Fe6Ga3Al2V (Immm)

This crystal was derived from Fe2GaAl (Fm-3m) by replacing 33.3% of the Al by V in an ordered pattern.

Method
We optimised the atoms and lattice with plane-wave PBEsol in our DFT code, keeping the symmetry. For comparison we relaxed it with the machine-learned potential MACE-MPA-0.

Computing times, on virtual CPUs of a shared AMD EPYC server
Method | k-points | One run
PBEsol (our DFT code) | 8×8×8 | 2.8 min on 1 CPU
r2SCAN (our DFT code) | 8×8×8 | 87 s on 2 CPUs
TASK (VASP) | 8×8×8 | not given
MACE-MPA-0 | n/a | under 1 s on 1 CPU
PBEsol+DMFT (w2dynamics) | 8×8×8 | not given
One run is the wall time to compute the 12-atom cell from scratch, at fixed geometry with those k-points, plus any analysis of its bands, orbitals and charges, which differs between methods. DMFT's k-points and times are for primitive cells, which can have fewer atoms, and one run covers its bands and all the iterations of its loop.

The density of states is a broadened average over interpolated bands, and can be 20% or more from the value at the Fermi level itself. Bulk Fe6Ga3Al2V was computed with parallel spins. At its relaxed geometry under PBEsol, one antiparallel start ends within 15 meV per magnetic atom, so the true order is left open.

Structure
The crystal is orthorhombic (Immm). Its primitive cell in fractional coordinates:
a, b, c = 4.02, 5.668, 6.95 Å; α, β, γ = 65.94°, 106.81°, 90°
V 0 0.5 0
Al 0.3334 0.1666 0.6667
Al 0.6666 0.8334 0.3333
Fe 0.5 0.2507 0
Fe 0.834 0.915 0.668
Fe 0.166 0.583 0.332
Fe 0.5 0.7493 0
Fe 0.834 0.417 0.668
Fe 0.166 0.085 0.332
Ga 0 0 0
Ga 0.3355 0.6645 0.671
Ga 0.6645 0.3355 0.329

Properties
Property | PBEsol | MACE-MPA-0
Formation energy (eV/atom) | −0.284 | −0.215
Spin moment per atom (μB) | 0.20 | n/a
Volume per atom (Å³) | 11.43 | 12.06
Bulk modulus (GPa) | 210 | 154
Density of states within 0.4 eV of E_F (states/eV per atom) | 0.99 | n/a

It has no band gap in PBEsol, and the states at the Fermi level are mainly Fe d. The hybrid HSE06 in our DFT code has no result, as its electronic state failed the program's own checks. The hybrid HISS in our DFT code has no result, as its electronic state failed the program's own checks. Dynamical mean-field theory (PBEsol+DMFT in w2dynamics; U = 6.6 eV and J = 0.82 eV on Fe d; U = 4.9 eV and J = 0.64 eV on V d) describes the paramagnet at 600 K. Such results depend on U and J. The paramagnet is a Fermi liquid. It has a mass enhancement of 1.6 and no large unscreened d moment.

Stability
At 0 K, PBEsol finds no imaginary vibration at the zone centre, though r2SCAN in our DFT code finds it unstable, with imaginary vibration at the zone centre (down to 79i cm⁻¹).